Computed properties of Hf4Fe3Zn (P4/mmm)

The starting structure is a calculated one from the Alexandria database (agm005991593).

How was it computed?
r2SCAN: meta-GGA DFT (our DFT code), gave the structure
PBEsol: plane-wave DFT (our DFT code), relaxed for itself
SevenNet-l3i5: machine-learned potential, relaxed for itself

Computing times, on virtual CPUs of a shared Intel Xeon server
Method | k-points | One run
r2SCAN (our DFT code) | 11×11×3 | 96 s on 1 CPU
PBEsol (our DFT code) | 11×11×3 | 75 s on 1 CPU
mBEEF (VASP) | 11×11×3 | not given
r2SCAN+rVV10 (our DFT code) | 11×11×3 | 66 s on 1 CPU
HSE06 (our DFT code) | 9×9×3 | 83 s on 6 CPUs
HSE03+SOC (our DFT code) | 9×9×3 | 5.2 min on 16 CPUs
SevenNet-l3i5 | n/a | under 1 s on 1 CPU
One run is the wall time to compute the 8-atom cell from scratch, at fixed geometry with those k-points, plus any analysis of its bands, orbitals and charges, which differs between methods.

The properties listed below are for a state with no moment on Fe. Bulk Hf4Fe3Zn was computed without spin, since parallel spins gain little or nothing in it. At its relaxed geometry under PBEsol, an antiparallel start keeps its moments and ends about 5 meV per magnetic atom lower, which may be the k-mesh's error, so whether it is magnetic is left open. The density of states is a broadened average over interpolated bands, and can be 20% or more from the value at the Fermi level itself.

What does the calculation predict?
Property | Method and value
Formation energy (eV/atom) | r2SCAN gives −0.138, PBEsol gives −0.304, SevenNet-l3i5 gives −0.365
Volume per atom (Å³) | r2SCAN gives 15.84, PBEsol gives 15.49, SevenNet-l3i5 gives 16.16
Bulk modulus (GPa) | r2SCAN gives 164, PBEsol gives 166, SevenNet-l3i5 gives 159
Density of states at E_F (states/eV per atom) | r2SCAN gives 0.31, PBEsol gives 0.57

It has no band gap in r2SCAN, and the states at the Fermi level are mainly Hf d and Fe d. With 15×15×4 k-points in place of 11×11×3, r2SCAN gives a density of states at E_F of 0.35 states/eV per atom. The hybrid HSE06 in our DFT code disagrees on the formation energy, giving 0.041 eV/atom.

What is known of its stability?
At 0 K, PBEsol finds no imaginary vibration at the zone centre.

Where are the atoms?
The crystal is tetragonal (P4/mmm). Its primitive cell in fractional coordinates:
a, b, c = 3.14, 3.14, 12.851 Å; α, β, γ = 90°, 90°, 90°
Fe 0.5 0.5 0
Fe 0.5 0.5 0.2438
Fe 0.5 0.5 0.7562
Zn 0.5 0.5 0.5
Hf 0 0 0.1211
Hf 0 0 0.8789
Hf 0 0 0.3642
Hf 0 0 0.6358